Sc6Co7Al16 (Fm-3m)

The starting structure is that of Sc6Rh7Al16 (Fm-3m), with Rh replaced by Co.

Method
VASP relaxed the atoms and the lattice in PBE, with PBE PAW potentials (Al, Sc_sv, Co), a 520 eV cutoff, Gaussian smearing of 0.1 eV and 4×4×4 k-points along the computed cell's own vectors. The spins are collinear and spin–orbit coupling is left out, so no moment has an orbital part. An atom's moment is the part within a sphere round it, so the atoms' moments needn't add up to the cell's.

Computing times, on virtual CPUs of a shared Intel Xeon server
Method | k-points | Work | Runs | Total CPU time
PBE (VASP) | 4×4×4 | 1 cell of 29 atoms, relaxed | 4 | 3.9 h
A total includes any relaxation, mostly from another method's geometry, and further runs for band edges, spin states, other properties or references, whose cells and meshes can differ.

The PBE formation energy is against the pure elements, each relaxed by the same method, and has no fitted corrections. In a test on known compounds, such values lay typically 0.05 eV per atom from measured enthalpies, and over 0.18 in one case of ten. It doesn't show whether the crystal is stable against other compounds.

Results
Net spin moment of the 29-atom cell: PBE gives 0.00 μB
Formation energy: PBE gives −0.567 eV/atom
Volume: PBE gives 15.13 Å³ per atom

In PBE the state given has no atom with a moment of 0.1 μB or more, and no gap or one of under 0.1 eV. Its spins started with sizes of 2.5 μB on Co. The crystal was first relaxed from a start with parallel spins, and two other patterns of signs were then tried at that geometry. Both ended with much the same moments as the first. An order that wasn't tried may lie lower. The relaxation kept the symmetry of the atoms and their starting spins. Any distortions of under 0.02 Å were then averaged out.

Structure
The crystal is cubic, Fm-3m (No. 225), with a = 12.062 Å. These and the sites are of the conventional cell, and the computed one has 29 atoms.

Element | Site | Position | Spin moment in PBE (μB)
Al | 32f | 0.1187, 0.1187, 0.1187 | 0.00
Al | 32f | 0.1666, 0.1666, 0.3334 | 0.00
Sc | 24e | 0, 0, 0.2945 | 0.00
Co | 4a | 0, 0, 0 | 0.00
Co | 24d | 0, 1/4, 1/4 | 0.00